Relaxed structures: Pt3Al

In Pt3Al, one Al atom in 8 was replaced by Li, Cu or Sb. All runs used one cell of 32 atoms, in which the atoms and the lattice relaxed.

Li substituting for Al in Pt3Al (I4/mcm), 1 in 8, relaxed in r2SCAN (doubtful: the cell's symmetry or starting geometry may have kept it from a lower structure):
{"group": "I-4m2", "cell": {"a": 7.766, "c": 15.555}, "sites": [["Al", "2a", 0, 0, 0], ["Al", "2c", 0, 0.5, 0.25], ["Al", "2d", 0, 0.5, 0.75], ["Al", "4e", 0, 0, 0.2532], ["Al", "4f", 0, 0.5, 0], ["Li", "2b", 0, 0, 0.5], ["Pt", "8g", 0.2485, 0.2485, 0], ["Pt", "8h", 0.2498, 0.2502, 0.75], ["Pt", "8i", 0, 0.2478, 0.8747], ["Pt", "8i", 0, 0.2498, 0.3748], ["Pt", "8i", 0, 0.2513, 0.1254], ["Pt", "8i", 0, 0.2529, 0.625]]}

Li substituting for Al in Pt3Al (I4/mcm), 1 in 8, relaxed in PBEsol:
{"group": "I-4m2", "cell": {"a": 7.735, "c": 15.491}, "sites": [["Al", "2a", 0, 0, 0], ["Al", "2c", 0, 0.5, 0.25], ["Al", "2d", 0, 0.5, 0.75], ["Al", "4e", 0, 0, 0.2527], ["Al", "4f", 0, 0.5, 0.5], ["Li", "2b", 0, 0, 0.5], ["Pt", "8g", 0.249, 0.249, 0], ["Pt", "8h", 0.2499, 0.2501, 0.25], ["Pt", "8i", 0, 0.249, 0.1253], ["Pt", "8i", 0, 0.2503, 0.625], ["Pt", "8i", 0, 0.2504, 0.8747], ["Pt", "8i", 0, 0.2516, 0.3751]]}

Li substituting for Al in Pt3Al (I4/mcm), 1 in 8, relaxed in r2SCAN+rVV10 (doubtful: the cell's symmetry or starting geometry may have kept it from a lower structure):
{"group": "I-4m2", "cell": {"a": 7.744, "c": 15.511}, "sites": [["Al", "2a", 0, 0, 0], ["Al", "2c", 0, 0.5, 0.25], ["Al", "2d", 0, 0.5, 0.75], ["Al", "4e", 0, 0, 0.253], ["Al", "4f", 0, 0.5, 0], ["Li", "2b", 0, 0, 0.5], ["Pt", "8g", 0.2488, 0.2488, 0], ["Pt", "8h", 0.25, 0.25, 0.75], ["Pt", "8i", 0, 0.2493, 0.1253], ["Pt", "8i", 0, 0.2499, 0.8747], ["Pt", "8i", 0, 0.2508, 0.625], ["Pt", "8i", 0, 0.2514, 0.375]]}

Li substituting for Al in Pt3Al (I4/mcm), 1 in 8, relaxed in HSE06 (doubtful: the cell's symmetry or starting geometry may have kept it from a lower structure):
{"group": "I-4m2", "cell": {"a": 7.746, "c": 15.513}, "sites": [["Al", "2a", 0, 0, 0], ["Al", "2c", 0, 0.5, 0.25], ["Al", "2d", 0, 0.5, 0.75], ["Al", "4e", 0, 0, 0.2534], ["Al", "4f", 0, 0.5, 0.5], ["Li", "2b", 0, 0, 0.5], ["Pt", "8g", 0.2485, 0.2485, 0], ["Pt", "8h", 0.2499, 0.2501, 0.25], ["Pt", "8i", 0, 0.2487, 0.1254], ["Pt", "8i", 0, 0.2503, 0.8745], ["Pt", "8i", 0, 0.2507, 0.6251], ["Pt", "8i", 0, 0.2521, 0.375]]}

Cu substituting for Al in Pt3Al (I4/mcm), 1 in 8, relaxed in r2SCAN:
{"group": "I-4m2", "cell": {"a": 7.732, "c": 15.753}, "sites": [["Al", "2a", 0, 0, 0], ["Al", "2c", 0, 0.5, 0.25], ["Al", "2d", 0, 0.5, 0.75], ["Al", "4e", 0, 0, 0.2511], ["Al", "4f", 0, 0.5, 0.5001], ["Cu", "2b", 0, 0, 0.5], ["Pt", "8g", 0.2489, 0.2489, 0], ["Pt", "8h", 0.2486, 0.2514, 0.25], ["Pt", "8i", 0, 0.2118, 0.1253], ["Pt", "8i", 0, 0.2155, 0.6265], ["Pt", "8i", 0, 0.2861, 0.3759], ["Pt", "8i", 0, 0.2873, 0.8748]]}

Cu substituting for Al in Pt3Al (I4/mcm), 1 in 8, relaxed in PBEsol:
{"group": "I-4m2", "cell": {"a": 7.718, "c": 15.59}, "sites": [["Al", "2a", 0, 0, 0], ["Al", "2c", 0, 0.5, 0.25], ["Al", "2d", 0, 0.5, 0.75], ["Al", "4e", 0, 0, 0.2509], ["Al", "4f", 0, 0.5, 0.5], ["Cu", "2b", 0, 0, 0.5], ["Pt", "8g", 0.2497, 0.2497, 0], ["Pt", "8h", 0.2491, 0.2509, 0.25], ["Pt", "8i", 0, 0.2254, 0.125], ["Pt", "8i", 0, 0.2278, 0.6258], ["Pt", "8i", 0, 0.2732, 0.3755], ["Pt", "8i", 0, 0.2741, 0.8748]]}

Cu substituting for Al in Pt3Al (I4/mcm), 1 in 8, relaxed in r2SCAN+rVV10:
{"group": "I-4m2", "cell": {"a": 7.712, "c": 15.684}, "sites": [["Al", "2a", 0, 0, 0], ["Al", "2c", 0, 0.5, 0.25], ["Al", "2d", 0, 0.5, 0.75], ["Al", "4e", 0, 0, 0.2511], ["Al", "4f", 0, 0.5, 0.5001], ["Cu", "2b", 0, 0, 0.5], ["Pt", "8g", 0.2493, 0.2493, 0], ["Pt", "8h", 0.2489, 0.2511, 0.25], ["Pt", "8i", 0, 0.2138, 0.1252], ["Pt", "8i", 0, 0.2172, 0.6262], ["Pt", "8i", 0, 0.2843, 0.3757], ["Pt", "8i", 0, 0.2854, 0.8749]]}

Cu substituting for Al in Pt3Al (I4/mcm), 1 in 8, relaxed in HSE06:
{"group": "I-4m2", "cell": {"a": 7.723, "c": 15.664}, "sites": [["Al", "2a", 0, 0, 0], ["Al", "2c", 0, 0.5, 0.25], ["Al", "2d", 0, 0.5, 0.75], ["Al", "4e", 0, 0, 0.2514], ["Al", "4f", 0, 0.5, 0.5001], ["Cu", "2b", 0, 0, 0.5], ["Pt", "8g", 0.2486, 0.2486, 0], ["Pt", "8h", 0.2485, 0.2515, 0.25], ["Pt", "8i", 0, 0.2141, 0.1255], ["Pt", "8i", 0, 0.2191, 0.6268], ["Pt", "8i", 0, 0.2837, 0.3758], ["Pt", "8i", 0, 0.2848, 0.8748]]}

Sb substituting for Al in Pt3Al (I4/mcm), 1 in 8, relaxed in r2SCAN:
{"group": "I-4m2", "cell": {"a": 7.8, "c": 15.757}, "sites": [["Al", "2a", 0, 0, 0], ["Al", "2c", 0, 0.5, 0.25], ["Al", "2d", 0, 0.5, 0.75], ["Al", "4e", 0, 0, 0.2495], ["Al", "4f", 0, 0.5, 0.5003], ["Pt", "8g", 0.2455, 0.2455, 0], ["Pt", "8h", 0.249, 0.251, 0.25], ["Pt", "8i", 0, 0.2154, 0.1255], ["Pt", "8i", 0, 0.2217, 0.6278], ["Pt", "8i", 0, 0.2822, 0.8741], ["Pt", "8i", 0, 0.2876, 0.3731], ["Sb", "2b", 0, 0, 0.5]]}

Sb substituting for Al in Pt3Al (I4/mcm), 1 in 8, relaxed in PBEsol:
{"group": "I-4m2", "cell": {"a": 7.771, "c": 15.663}, "sites": [["Al", "2a", 0, 0, 0], ["Al", "2c", 0, 0.5, 0.25], ["Al", "2d", 0, 0.5, 0.75], ["Al", "4e", 0, 0, 0.2496], ["Al", "4f", 0, 0.5, 0.5004], ["Pt", "8g", 0.2453, 0.2453, 0], ["Pt", "8h", 0.2492, 0.2508, 0.25], ["Pt", "8i", 0, 0.2246, 0.1256], ["Pt", "8i", 0, 0.2305, 0.6273], ["Pt", "8i", 0, 0.2729, 0.874], ["Pt", "8i", 0, 0.2787, 0.3731], ["Sb", "2b", 0, 0, 0.5]]}

Sb substituting for Al in Pt3Al (I4/mcm), 1 in 8, relaxed in r2SCAN+rVV10:
{"group": "I-4m2", "cell": {"a": 7.779, "c": 15.69}, "sites": [["Al", "2a", 0, 0, 0], ["Al", "2c", 0, 0.5, 0.25], ["Al", "2d", 0, 0.5, 0.75], ["Al", "4e", 0, 0, 0.2496], ["Al", "4f", 0, 0.5, 0.5004], ["Pt", "8g", 0.2455, 0.2455, 0], ["Pt", "8h", 0.2491, 0.2509, 0.25], ["Pt", "8i", 0, 0.219, 0.1255], ["Pt", "8i", 0, 0.2252, 0.6275], ["Pt", "8i", 0, 0.2785, 0.874], ["Pt", "8i", 0, 0.284, 0.3731], ["Sb", "2b", 0, 0, 0.5]]}

Sb substituting for Al in Pt3Al (I4/mcm), 1 in 8, relaxed in HSE06:
{"group": "I-4m2", "cell": {"a": 7.788, "c": 15.667}, "sites": [["Al", "2a", 0, 0, 0], ["Al", "2c", 0, 0.5, 0.25], ["Al", "2d", 0, 0.5, 0.75], ["Al", "4e", 0, 0, 0.2493], ["Al", "4f", 0, 0.5, 0.5004], ["Pt", "8g", 0.2458, 0.2458, 0], ["Pt", "8h", 0.249, 0.251, 0.25], ["Pt", "8i", 0, 0.2185, 0.1255], ["Pt", "8i", 0, 0.224, 0.6275], ["Pt", "8i", 0, 0.2794, 0.874], ["Pt", "8i", 0, 0.2845, 0.3732], ["Sb", "2b", 0, 0, 0.5]]}
